Relaxed structures: Ba2BiTaO6

Shear strain was applied to Ba2BiTaO6 between [1-100] and [0001]. The strain is the decrease of the right angle between them, in hundredths of a radian. Only the atoms relaxed in the strained cells.

Ba2BiTaO6 (R-3), +1.2% shear strain between [1-100] and [0001], relaxed in HSE06 (VASP):
{"group": "P-1", "cell": {"a": 5.993, "b": 6.045, "c": 6.045, "alpha": 60.39, "beta": 60.67, "gamma": 60.67}, "sites": [["Ba", "2i", 0.247, 0.2499, 0.2561], ["Bi", "1a", 0, 0, 0], ["O", "2i", 0.2209, 0.3189, 0.7004], ["O", "2i", 0.2558, 0.7722, 0.687], ["O", "2i", 0.3347, 0.7339, 0.2076], ["Ta", "1h", 0.5, 0.5, 0.5]]}

Ba2BiTaO6 (R-3), +1.2% shear strain between [1-100] and [0001], relaxed in PBEsol (VASP):
{"group": "P-1", "cell": {"a": 5.962, "b": 6.013, "c": 6.013, "alpha": 60.68, "beta": 60.97, "gamma": 60.97}, "sites": [["Ba", "2i", 0.246, 0.2506, 0.2572], ["Bi", "1a", 0, 0, 0], ["O", "2i", 0.2158, 0.3231, 0.6982], ["O", "2i", 0.2537, 0.7796, 0.6798], ["O", "2i", 0.3417, 0.7299, 0.2006], ["Ta", "1h", 0.5, 0.5, 0.5]]}

Ba2BiTaO6 (R-3), +1.2% shear strain between [1-100] and [0001], relaxed in r2SCAN (VASP):
{"group": "P-1", "cell": {"a": 6.006, "b": 6.057, "c": 6.057, "alpha": 60.46, "beta": 60.74, "gamma": 60.74}, "sites": [["Ba", "2i", 0.2477, 0.2497, 0.2554], ["Bi", "1a", 0, 0, 0], ["O", "2i", 0.2199, 0.3197, 0.7019], ["O", "2i", 0.2584, 0.7724, 0.687], ["O", "2i", 0.3334, 0.7345, 0.2087], ["Ta", "1h", 0.5, 0.5, 0.5]]}

Ba2BiTaO6 (R-3), +2.4% shear strain between [1-100] and [0001], relaxed in HSE06 (VASP):
{"group": "P-1", "cell": {"a": 5.959, "b": 6.062, "c": 6.062, "alpha": 60.2, "beta": 60.76, "gamma": 60.76}, "sites": [["Ba", "2i", 0.247, 0.2487, 0.2567], ["Bi", "1a", 0, 0, 0], ["O", "2i", 0.2186, 0.3209, 0.6938], ["O", "2i", 0.2572, 0.7656, 0.6934], ["O", "2i", 0.3346, 0.7427, 0.208], ["Ta", "1h", 0.5, 0.5, 0.5]]}

Ba2BiTaO6 (R-3), +2.4% shear strain between [1-100] and [0001], relaxed in PBEsol (VASP):
{"group": "P-1", "cell": {"a": 5.928, "b": 6.03, "c": 6.03, "alpha": 60.49, "beta": 61.06, "gamma": 61.06}, "sites": [["Ba", "2i", 0.2463, 0.2488, 0.258], ["Bi", "1a", 0, 0, 0], ["O", "2i", 0.2131, 0.3256, 0.6922], ["O", "2i", 0.2555, 0.7739, 0.6855], ["O", "2i", 0.3419, 0.7389, 0.2008], ["Ta", "1h", 0.5, 0.5, 0.5]]}

Ba2BiTaO6 (R-3), +2.4% shear strain between [1-100] and [0001], relaxed in r2SCAN (VASP):
{"group": "P-1", "cell": {"a": 5.971, "b": 6.075, "c": 6.075, "alpha": 60.27, "beta": 60.84, "gamma": 60.84}, "sites": [["Ba", "2i", 0.2476, 0.2485, 0.256], ["Bi", "1a", 0, 0, 0], ["O", "2i", 0.2183, 0.3211, 0.6945], ["O", "2i", 0.2587, 0.7653, 0.6939], ["O", "2i", 0.3336, 0.7434, 0.2088], ["Ta", "1h", 0.5, 0.5, 0.5]]}

Ba2BiTaO6 (R-3), +3.6% shear strain between [1-100] and [0001], relaxed in HSE06 (VASP):
{"group": "P-1", "cell": {"a": 5.925, "b": 6.079, "c": 6.079, "alpha": 60.01, "beta": 60.85, "gamma": 60.85}, "sites": [["Ba", "2i", 0.2473, 0.248, 0.2568], ["Bi", "1a", 0, 0, 0], ["O", "2i", 0.2164, 0.3226, 0.6888], ["O", "2i", 0.2594, 0.7588, 0.6999], ["O", "2i", 0.3334, 0.7512, 0.2095], ["Ta", "1h", 0.5, 0.5, 0.5]]}

Ba2BiTaO6 (R-3), +3.6% shear strain between [1-100] and [0001], relaxed in PBEsol (VASP):
{"group": "P-1", "cell": {"a": 5.894, "b": 6.048, "c": 6.048, "alpha": 60.3, "beta": 61.15, "gamma": 61.15}, "sites": [["Ba", "2i", 0.2468, 0.2475, 0.2584], ["Bi", "1a", 0, 0, 0], ["O", "2i", 0.2098, 0.3285, 0.6876], ["O", "2i", 0.2586, 0.7682, 0.6908], ["O", "2i", 0.3415, 0.7476, 0.2017], ["Ta", "1h", 0.5, 0.5, 0.5]]}

Ba2BiTaO6 (R-3), +3.6% shear strain between [1-100] and [0001], relaxed in r2SCAN (VASP):
{"group": "P-1", "cell": {"a": 5.937, "b": 6.092, "c": 6.092, "alpha": 60.08, "beta": 60.93, "gamma": 60.93}, "sites": [["Ba", "2i", 0.248, 0.2477, 0.2559], ["Bi", "1a", 0, 0, 0], ["O", "2i", 0.2152, 0.3239, 0.6889], ["O", "2i", 0.2626, 0.7572, 0.7018], ["O", "2i", 0.3317, 0.7541, 0.211], ["Ta", "1h", 0.5, 0.5, 0.5]]}
